Relaxed structures: HfPd8Al2

Films of HfPd8Al2 with (001) faces were cut to different thicknesses. Each has the bulk's composition, and bare surfaces. Indices refer to the conventional cell of the ordered crystal (Immm). The in-plane lattice was held at the bulk's, and all atoms relaxed.

The (001) surface of HfPd8Al2 (Immm), 6.1 Å film, relaxed in r2SCAN:
11
Lattice="6.8755 0 0 0 4.0241 0 0 0 17.5526" pbc="T T F"
Al 0 0 6.755
Pd 3.438 0 6.827
Pd 1.472 2.012 6.803
Pd 5.404 2.012 6.803
Pd 1.472 0 8.776
Pd 5.403 0 8.776
Hf 3.438 2.012 8.776
Pd 3.438 0 10.726
Pd 1.472 2.012 10.749
Pd 5.404 2.012 10.749
Al 0 0 10.798

The (001) surface of HfPd8Al2 (Immm), 6.1 Å film, relaxed in PBEsol:
11
Lattice="6.8384 0 0 0 4.005 0 0 0 17.5526" pbc="T T F"
Al 0 0 6.751
Pd 3.419 0 6.843
Pd 1.47 2.002 6.826
Pd 5.369 2.002 6.826
Pd 1.46 0 8.776
Pd 5.379 0 8.776
Hf 3.419 2.002 8.776
Pd 3.419 0 10.709
Pd 1.47 2.002 10.727
Pd 5.369 2.002 10.727
Al 0 0 10.801

The (001) surface of HfPd8Al2 (Immm), 12.2 Å film, relaxed in r2SCAN:
22
Lattice="6.8755 0 0 0 4.0241 0 0 0 23.6357" pbc="T T F"
Al 0 0 6.729
Pd 3.438 0 6.834
Pd 1.459 2.012 6.774
Pd 5.416 2.012 6.774
Hf 3.438 2.012 8.667
Pd 1.41 0 8.79
Pd 5.465 0 8.79
Pd 3.438 0 10.603
Pd 1.532 2.012 10.769
Pd 5.344 2.012 10.769
Al 0 0 11.041
Al 3.438 2.012 12.595
Pd 1.906 0 12.867
Pd 4.969 0 12.867
Pd 0 2.012 13.033
Pd 2.028 2.012 14.846
Pd 4.848 2.012 14.846
Hf 0 0 14.969
Pd 0 2.012 16.801
Pd 1.978 0 16.861
Pd 4.897 0 16.861
Al 3.438 2.012 16.907

The (001) surface of HfPd8Al2 (Immm), 12.2 Å film, relaxed in PBEsol:
22
Lattice="6.8384 0 0 0 4.005 0 0 0 23.6357" pbc="T T F"
Al 0 0 6.745
Pd 1.456 2.002 6.818
Pd 5.382 2.002 6.818
Pd 3.419 0 6.871
Hf 3.419 2.002 8.693
Pd 1.403 0 8.81
Pd 5.435 0 8.81
Pd 3.419 0 10.616
Pd 1.523 2.002 10.772
Pd 5.315 2.002 10.772
Al 0 0 11.047
Al 3.419 2.002 12.589
Pd 1.896 0 12.864
Pd 4.942 0 12.864
Pd 0 2.002 13.02
Pd 2.016 2.002 14.826
Pd 4.822 2.002 14.826
Hf 0 0 14.942
Pd 1.963 0 16.818
Pd 4.875 0 16.818
Pd 0 2.002 16.765
Al 3.419 2.002 16.891

The (001) surface of HfPd8Al2 (Immm), 18.2 Å film, relaxed in r2SCAN:
33
Lattice="6.8755 0 0 0 4.0241 0 0 0 29.7188" pbc="T T F"
Al 0 0 6.704
Pd 3.438 0 6.807
Pd 1.459 2.012 6.752
Pd 5.417 2.012 6.752
Hf 3.438 2.012 8.641
Pd 1.411 0 8.765
Pd 5.465 0 8.765
Pd 3.438 0 10.574
Pd 1.524 2.012 10.749
Pd 5.351 2.012 10.749
Al 0 0 11.02
Al 3.438 2.012 12.565
Pd 1.924 0 12.847
Pd 4.952 0 12.847
Pd 0 2.012 13.031
Hf 0 0 14.859
Pd 2.066 2.012 14.859
Pd 4.809 2.012 14.859
Pd 0 2.012 16.688
Pd 1.924 0 16.872
Pd 4.952 0 16.872
Al 3.438 2.012 17.154
Al 0 0 18.699
Pd 1.524 2.012 18.97
Pd 5.351 2.012 18.97
Pd 3.438 0 19.145
Pd 1.411 0 20.954
Pd 5.465 0 20.954
Hf 3.438 2.012 21.078
Pd 3.438 0 22.912
Al 0 0 23.015
Pd 1.459 2.012 22.967
Pd 5.417 2.012 22.967

The (001) surface of HfPd8Al2 (Immm), 18.2 Å film, relaxed in PBEsol:
33
Lattice="6.8384 0 0 0 4.005 0 0 0 29.7188" pbc="T T F"
Al 0 0 6.743
Pd 1.456 2.002 6.817
Pd 5.383 2.002 6.817
Pd 3.419 0 6.867
Hf 3.419 2.002 8.69
Pd 1.403 0 8.808
Pd 5.435 0 8.808
Pd 3.419 0 10.609
Pd 1.517 2.002 10.773
Pd 5.322 2.002 10.773
Al 0 0 11.05
Al 3.419 2.002 12.581
Pd 1.914 0 12.866
Pd 4.924 0 12.866
Pd 0 2.002 13.038
Hf 0 0 14.859
Pd 2.051 2.002 14.859
Pd 4.787 2.002 14.859
Pd 0 2.002 16.681
Pd 1.914 0 16.853
Pd 4.924 0 16.853
Al 3.419 2.002 17.138
Al 0 0 18.669
Pd 1.517 2.002 18.945
Pd 5.322 2.002 18.945
Pd 3.419 0 19.11
Pd 1.403 0 20.911
Pd 5.435 0 20.911
Hf 3.419 2.002 21.029
Pd 3.419 0 22.852
Pd 1.456 2.002 22.902
Pd 5.383 2.002 22.902
Al 0 0 22.976
